Relaxed structures: Cd3HgS2Te2

In Cd3HgS2Te2, one Cd atom in 12 (site 1 of 2) was replaced by Ag, In or Au. All runs used one cell of 32 atoms, in which the atoms and the lattice relaxed.

Cd3HgS2Te2 (Amm2), relaxed in r2SCAN:
{"group": "Amm2", "cell": {"a": 4.42, "b": 8.828, "c": 12.366}, "sites": [["Cd", "2b", 0.5, 0, 0.5162], ["Cd", "4d", 0, 0.2472, 0.2347], ["Hg", "2b", 0.5, 0, 0.0118], ["S", "4e", 0.5, 0.2493, 0.6264], ["Te", "2a", 0, 0, 0.3766], ["Te", "2a", 0, 0, 0.8732]]}

Cd3HgS2Te2 (Amm2), relaxed in PBEsol:
{"group": "Amm2", "cell": {"a": 4.373, "b": 8.732, "c": 12.278}, "sites": [["Cd", "2b", 0.5, 0, 0.5162], ["Cd", "4d", 0, 0.2475, 0.2348], ["Hg", "2b", 0.5, 0, 0.0123], ["S", "4e", 0.5, 0.2496, 0.6261], ["Te", "2a", 0, 0, 0.3765], ["Te", "2a", 0, 0, 0.8731]]}

Ag substituting for Cd (site 1 of 2) in Cd3HgS2Te2 (Amm2), 1 in 12, relaxed in r2SCAN:
32
Lattice="-8.7815 0 0 4.3907 -8.6761 -0.0136 0 0.0191 12.5693" pbc="T T T"
Te 0 -4.308 1.536
Te -4.391 -8.562 1.599
Te -4.391 -4.424 1.555
Te -4.391 -0.017 1.578
Cd 0 -6.478 3.343
Cd -4.391 -2.247 3.335
Cd 0 -2.136 3.336
Ag -4.391 -6.478 3.416
S -2.175 -6.52 4.667
S 2.175 -6.52 4.667
S -6.586 -2.17 4.691
S -2.195 -2.17 4.691
Cd -2.182 -8.665 6.06
Cd 2.182 -8.665 6.06
Hg -2.177 -4.417 6.108
Hg 2.177 -4.417 6.108
Te 0 -8.651 7.828
Te -4.391 -8.639 7.8
Te -4.391 -4.297 7.839
Te 0 -4.291 7.875
Cd -4.391 -6.49 9.596
Cd 0 -6.496 9.609
Cd -4.391 -2.118 9.621
Cd 0 -2.093 9.62
S -2.195 -6.481 10.963
S 2.195 -6.481 10.963
S -6.587 -2.152 10.973
S -2.195 -2.152 10.973
Cd -6.565 -4.319 12.372
Cd -2.216 -4.319 12.372
Hg -6.619 0.012 12.431
Hg -2.162 0.012 12.431

Ag substituting for Cd (site 1 of 2) in Cd3HgS2Te2 (Amm2), 1 in 12, relaxed in PBEsol:
32
Lattice="-8.6826 0 0 4.3413 -8.5774 -0.0101 0 0.014 12.4735" pbc="T T T"
Te 0 -4.267 1.528
Te -4.341 -8.449 1.599
Te -4.341 -4.395 1.556
Te -4.341 -0.012 1.568
Cd 0 -6.409 3.329
Cd -4.341 -2.221 3.296
Cd 0 -2.106 3.297
Ag -4.341 -6.41 3.406
S -2.166 -6.44 4.632
S 2.166 -6.44 4.632
S -6.512 -2.144 4.651
S -2.171 -2.144 4.651
Cd -2.159 -8.562 6.016
Cd 2.159 -8.562 6.016
Hg -2.154 -4.344 6.055
Hg 2.154 -4.344 6.055
Te -4.341 -8.554 7.745
Te 0 -8.563 7.769
Te -4.341 -4.259 7.781
Te 0 -4.254 7.815
Cd -4.341 -6.424 9.526
Cd 0 -6.43 9.537
Cd -4.341 -2.108 9.548
Cd 0 -2.086 9.549
S -2.171 -6.416 10.885
S 2.171 -6.416 10.885
S -6.512 -2.132 10.896
S -2.17 -2.132 10.896
Cd -6.488 -4.276 12.283
Cd -2.195 -4.276 12.283
Hg -6.546 0.006 12.333
Hg -2.137 0.006 12.333

In substituting for Cd (site 1 of 2) in Cd3HgS2Te2 (Amm2), 1 in 12, relaxed in r2SCAN:
32
Lattice="-8.8703 0 0 4.4352 -8.8643 -0.0135 0 0.019 12.3961" pbc="T T T"
Te -4.435 -8.837 1.53
Te -4.435 -4.439 1.548
Te 0 -4.416 1.539
Te 0 -8.85 1.559
In -4.435 -6.652 3.316
Cd 0 -6.622 3.286
Cd -4.435 -2.206 3.295
Cd 0 -2.209 3.282
S -2.231 -6.636 4.629
S 2.231 -6.636 4.629
S -6.655 -2.172 4.611
S -2.215 -2.172 4.611
Cd -6.658 0.003 6.015
Cd -2.213 0.003 6.015
Hg -6.65 -4.346 6.06
Hg -2.22 -4.346 6.06
Te -4.435 0.006 7.734
Te 0 -0.005 7.747
Te -4.435 -4.429 7.762
Te 0 -4.43 7.756
Cd -4.435 -6.667 9.477
Cd 0 -6.663 9.475
Cd -4.435 -2.202 9.484
Cd 0 -2.211 9.495
S -2.218 -6.623 10.811
S 2.218 -6.623 10.811
S -6.649 -2.242 10.824
S -2.222 -2.242 10.824
Cd -2.197 -4.442 12.177
Cd 2.197 -4.442 12.177
Hg -6.616 -0.006 12.201
Hg -2.255 -0.006 12.201

In substituting for Cd (site 1 of 2) in Cd3HgS2Te2 (Amm2), 1 in 12, relaxed in PBEsol:
32
Lattice="-8.7893 0 0 4.3947 -8.7604 -0.0041 0 0.0057 12.2869" pbc="T T T"
Te -4.395 -8.754 1.528
Te -4.395 -4.381 1.52
Te 0 -4.362 1.522
Te -4.395 -0.004 1.564
Cd 0 -6.547 3.244
In -4.395 -6.571 3.296
Cd -4.395 -2.197 3.278
Cd 0 -2.192 3.269
S -2.187 -6.561 4.597
S 2.187 -6.561 4.597
S -6.594 -2.165 4.58
S -2.196 -2.165 4.58
Hg -6.59 -4.32 6.01
Hg -2.2 -4.32 6.01
Cd -6.593 -0.004 5.959
Cd -2.196 -0.004 5.959
Te -4.395 -4.388 7.705
Te 0 -4.386 7.7
Te -4.395 -0.004 7.664
Te 0 -0.009 7.668
Cd -4.395 -6.598 9.401
Cd 0 -6.594 9.398
Cd -4.395 -2.181 9.402
Cd 0 -2.185 9.407
S -2.198 -6.561 10.724
S 2.198 -6.561 10.724
S -6.59 -2.209 10.731
S -2.2 -2.209 10.731
Cd -2.175 -4.391 12.07
Cd 2.175 -4.391 12.07
Hg -6.557 -0.002 12.102
Hg -2.232 -0.002 12.102

Au substituting for Cd (site 1 of 2) in Cd3HgS2Te2 (Amm2), 1 in 12, relaxed in r2SCAN:
32
Lattice="-8.7639 0 0 4.3819 -8.69 -0.015 0 0.0219 12.5497" pbc="T T T"
Te 0 -4.305 1.534
Te -4.382 -8.557 1.611
Te -4.382 -4.469 1.586
Te -4.382 -0.023 1.584
Cd 0 -6.485 3.319
Cd -4.382 -2.26 3.323
Cd 0 -2.134 3.326
Au -4.382 -6.531 3.426
S -2.203 -6.518 4.645
S 2.203 -6.518 4.645
S -6.573 -2.165 4.679
S -2.191 -2.165 4.679
Cd -2.19 -8.672 6.042
Cd 2.191 -8.672 6.042
Hg -2.18 -4.4 6.097
Hg 2.18 -4.4 6.097
Te -4.382 -8.657 7.795
Te 0 -8.657 7.798
Te -4.382 -4.304 7.832
Te 0 -4.302 7.856
Cd -4.382 -6.5 9.58
Cd 0 -6.507 9.586
Cd -4.382 -2.113 9.596
Cd 0 -2.107 9.606
S -2.19 -6.488 10.946
S 2.19 -6.488 10.946
S -6.57 -2.156 10.963
S -2.194 -2.156 10.963
Cd -6.543 -4.329 12.357
Cd -2.22 -4.329 12.357
Hg -6.605 0.016 12.411
Hg -2.159 0.016 12.411

Au substituting for Cd (site 1 of 2) in Cd3HgS2Te2 (Amm2), 1 in 12, relaxed in PBEsol:
32
Lattice="-8.6702 0 0 4.3351 -8.5973 -0.0107 0 0.0157 12.4527" pbc="T T T"
Te 0 -4.27 1.522
Te -4.335 -8.452 1.61
Te -4.335 -4.44 1.584
Te -4.335 -0.016 1.568
Cd 0 -6.421 3.304
Cd -4.335 -2.232 3.279
Cd 0 -2.108 3.283
Au -4.335 -6.459 3.442
S -2.185 -6.445 4.619
S 2.185 -6.445 4.619
S -6.503 -2.143 4.636
S -2.168 -2.143 4.636
Cd -2.166 -8.583 6
Cd 2.166 -8.583 6
Hg -2.155 -4.331 6.044
Hg 2.155 -4.331 6.044
Te -4.335 -8.577 7.738
Te 0 -8.578 7.744
Te -4.335 -4.269 7.771
Te 0 -4.266 7.797
Cd -4.335 -6.44 9.506
Cd 0 -6.447 9.515
Cd -4.335 -2.108 9.525
Cd 0 -2.099 9.535
S -2.167 -6.429 10.865
S 2.167 -6.429 10.865
S -6.5 -2.139 10.883
S -2.171 -2.139 10.883
Cd -6.469 -4.289 12.265
Cd -2.202 -4.289 12.265
Hg -6.538 0.012 12.31
Hg -2.132 0.012 12.31
